Relaxed structures: Au2In

Films of Au2In with (101) faces were cut to different thicknesses. Each has the bulk's composition, and bare surfaces. The in-plane lattice was held at the bulk's, and all atoms relaxed.

Au2In (I4/mcm), relaxed in r2SCAN:
{"group": "I4/mcm", "cell": {"a": 5.571, "c": 8.062}, "sites": [["Au", "8h", 0.1752, 0.3248, 0.5], ["In", "4a", 0, 0, 0.25]]}

Au2In (I4/mcm), relaxed in r2SCAN+D3(BJ)-ATM:
{"group": "I4/mcm", "cell": {"a": 5.558, "c": 8.003}, "sites": [["Au", "8h", 0.1751, 0.3249, 0.5], ["In", "4a", 0, 0, 0.25]]}

The (101) surface of Au2In (I4/mcm), 6.8 Å film, relaxed in r2SCAN:
9
Lattice="5.636 -0.0155 0 -2.7398 4.8504 0 0 0 18.2214" pbc="T T F"
Au 4.575 1.427 6.75
Au 3.189 3.881 6.75
In 1.74 1.444 7.106
Au 0.751 4.084 8.22
In -1.476 2.826 9.111
Au 1.933 1.553 10.001
In 0.944 4.193 11.115
Au -0.505 1.756 11.471
Au -1.891 4.21 11.471

The (101) surface of Au2In (I4/mcm), 6.8 Å film, relaxed in PBEsol:
9
Lattice="5.6011 -0.0002 0 -2.71 4.7975 0 0 0 18.2214" pbc="T T F"
Au 4.567 1.437 6.767
Au 3.198 3.861 6.767
In 1.743 1.441 7.152
Au 0.748 4.043 8.178
In -1.459 2.796 9.111
Au 1.934 1.548 10.044
In 0.939 4.15 11.069
Au -0.516 1.73 11.454
Au -1.885 4.154 11.454

The (101) surface of Au2In (I4/mcm), 6.8 Å film, relaxed in r2SCAN+D3(BJ)-ATM:
9
Lattice="5.6087 -0.0235 0 -2.7335 4.8392 0 0 0 18.2214" pbc="T T F"
Au 4.568 1.425 6.753
Au 3.185 3.874 6.753
In 1.745 1.446 7.105
Au 0.751 4.076 8.227
In -1.473 2.819 9.111
Au 1.911 1.54 9.994
In 0.917 4.17 11.116
Au -0.522 1.742 11.469
Au -1.905 4.19 11.469

The (101) surface of Au2In (I4/mcm), 9.1 Å film, relaxed in r2SCAN:
12
Lattice="5.636 -0.0155 0 -2.7398 4.8504 0 0 0 20.4947" pbc="T T F"
Au 4.424 1.377 6.596
In 1.584 1.172 6.71
Au 2.853 3.715 6.998
Au 0.589 4.564 8.668
In -1.323 2.463 9.141
Au 1.547 2.005 9.482
Au -1.2 4.589 11.012
In 1.671 4.131 11.354
Au -0.242 2.03 11.827
Au 3.131 2.864 13.496
In 1.504 0.572 13.784
Au 4.3 0.352 13.899

The (101) surface of Au2In (I4/mcm), 9.1 Å film, relaxed in PBEsol:
12
Lattice="5.6011 -0.0002 0 -2.71 4.7975 0 0 0 20.4947" pbc="T T F"
Au 4.292 1.31 6.629
In 1.462 1.033 6.729
Au 2.707 3.588 7.102
Au 0.521 4.51 8.7
In -1.308 2.406 9.17
Au 1.541 1.983 9.454
Au -1.178 4.55 11.041
In 1.671 4.127 11.324
Au -0.158 2.023 11.795
Au 3.257 2.945 13.393
In 1.611 0.703 13.765
Au 4.383 0.425 13.865

The (101) surface of Au2In (I4/mcm), 9.1 Å film, relaxed in r2SCAN+D3(BJ)-ATM:
12
Lattice="5.6087 -0.0235 0 -2.7335 4.8392 0 0 0 20.4947" pbc="T T F"
Au 4.421 1.389 6.607
In 1.595 1.178 6.706
Au 2.845 3.716 7.037
Au 0.57 4.548 8.66
In -1.321 2.445 9.163
Au 1.533 1.995 9.479
Au -1.196 4.579 11.015
In 1.657 4.128 11.331
Au -0.234 2.026 11.835
Au 3.1 2.833 13.458
In 1.475 0.556 13.789
Au 4.257 0.322 13.888

The (101) surface of Au2In (I4/mcm), 11.4 Å film, relaxed in r2SCAN:
15
Lattice="5.636 -0.0155 0 -2.7398 4.8504 0 0 0 22.768" pbc="T T F"
Au 4.463 1.415 6.559
In 1.636 1.218 6.661
Au 2.917 3.754 6.993
Au 0.695 4.55 8.669
In -1.238 2.492 9.097
Au 1.652 1.947 9.469
Au -1.179 4.543 11.047
In 1.622 4.125 11.384
Au -0.186 1.905 11.722
Au 3.472 2.975 13.3
In 1.601 0.897 13.671
Au 4.476 0.288 14.099
Au 1.271 2.825 15.775
In 4.105 2.612 16.107
Au 2.476 0.293 16.209

The (101) surface of Au2In (I4/mcm), 11.4 Å film, relaxed in PBEsol:
15
Lattice="5.6011 -0.0002 0 -2.71 4.7975 0 0 0 22.768" pbc="T T F"
Au 4.266 1.31 6.611
In 1.445 0.986 6.718
Au 2.676 3.565 7.138
Au 0.538 4.496 8.726
In -1.285 2.381 9.159
Au 1.56 1.955 9.443
Au -1.199 4.512 11.02
In 1.609 4.115 11.384
Au -0.172 1.928 11.748
Au 3.485 3.043 13.325
In 1.697 0.902 13.609
Au 4.546 0.431 14.042
Au 1.529 2.918 15.63
In -1.228 2.641 16.05
Au 2.64 0.392 16.157

The (101) surface of Au2In (I4/mcm), 11.4 Å film, relaxed in r2SCAN+D3(BJ)-ATM:
15
Lattice="5.6087 -0.0235 0 -2.7335 4.8392 0 0 0 22.768" pbc="T T F"
Au 4.445 1.415 6.569
In 1.631 1.204 6.659
Au 2.89 3.74 7.048
Au 0.672 4.541 8.683
In -1.227 2.463 9.118
Au 1.638 1.945 9.465
Au -1.184 4.531 11.036
In 1.609 4.109 11.384
Au -0.186 1.903 11.732
Au 3.447 2.967 13.303
In 1.607 0.873 13.65
Au 4.456 0.295 14.085
Au 1.263 2.821 15.72
In 4.085 2.59 16.109
Au 2.452 0.289 16.199

The (101) surface of Au2In (I4/mcm), 13.6 Å film, relaxed in r2SCAN:
18
Lattice="5.636 -0.0155 0 -2.7398 4.8504 0 0 0 25.0414" pbc="T T F"
Au 4.365 1.359 6.554
In 1.534 1.077 6.701
Au 2.764 3.667 7.011
Au 0.606 4.58 8.698
In -1.286 2.509 9.076
Au 1.597 2.01 9.449
Au -1.186 4.6 11.027
In 1.643 4.164 11.371
Au -0.201 1.976 11.716
Au 3.462 3.065 13.326
In 1.618 0.877 13.671
Au 4.447 0.441 14.014
Au 1.664 3.031 15.593
In -1.089 2.548 15.965
Au 2.655 0.461 16.343
Au 0.497 1.374 18.031
In 1.727 3.964 18.341
Au -1.104 3.682 18.487

The (101) surface of Au2In (I4/mcm), 13.6 Å film, relaxed in PBEsol:
18
Lattice="5.6011 -0.0002 0 -2.71 4.7975 0 0 0 25.0414" pbc="T T F"
Au 4.23 1.282 6.61
In 1.411 0.936 6.752
Au 2.623 3.532 7.107
Au 0.525 4.501 8.745
In -1.319 2.416 9.133
Au 1.534 1.967 9.447
Au -1.201 4.532 11.041
In 1.611 4.103 11.387
Au -0.203 1.936 11.726
Au 3.458 3.066 13.316
In 1.644 0.899 13.654
Au 4.455 0.47 14.001
Au 1.72 3.035 15.595
In -1.027 2.587 15.908
Au 2.729 0.501 16.296
Au 0.631 1.47 17.934
In 1.844 4.066 18.289
Au -0.976 3.721 18.432

The (101) surface of Au2In (I4/mcm), 13.6 Å film, relaxed in r2SCAN+D3(BJ)-ATM:
18
Lattice="5.6087 -0.0235 0 -2.7335 4.8392 0 0 0 25.0414" pbc="T T F"
Au 4.365 1.37 6.567
In 1.547 1.083 6.704
Au 2.761 3.667 7.05
Au 0.605 4.577 8.711
In -1.267 2.498 9.098
Au 1.596 2.01 9.456
Au -1.18 4.595 11.032
In 1.634 4.157 11.371
Au -0.193 1.977 11.725
Au 3.431 3.044 13.316
In 1.604 0.864 13.67
Au 4.418 0.426 14.009
Au 1.642 3.011 15.586
In -1.104 2.546 15.944
Au 2.633 0.444 16.331
Au 0.477 1.353 17.991
In 1.691 3.938 18.338
Au -1.127 3.651 18.474
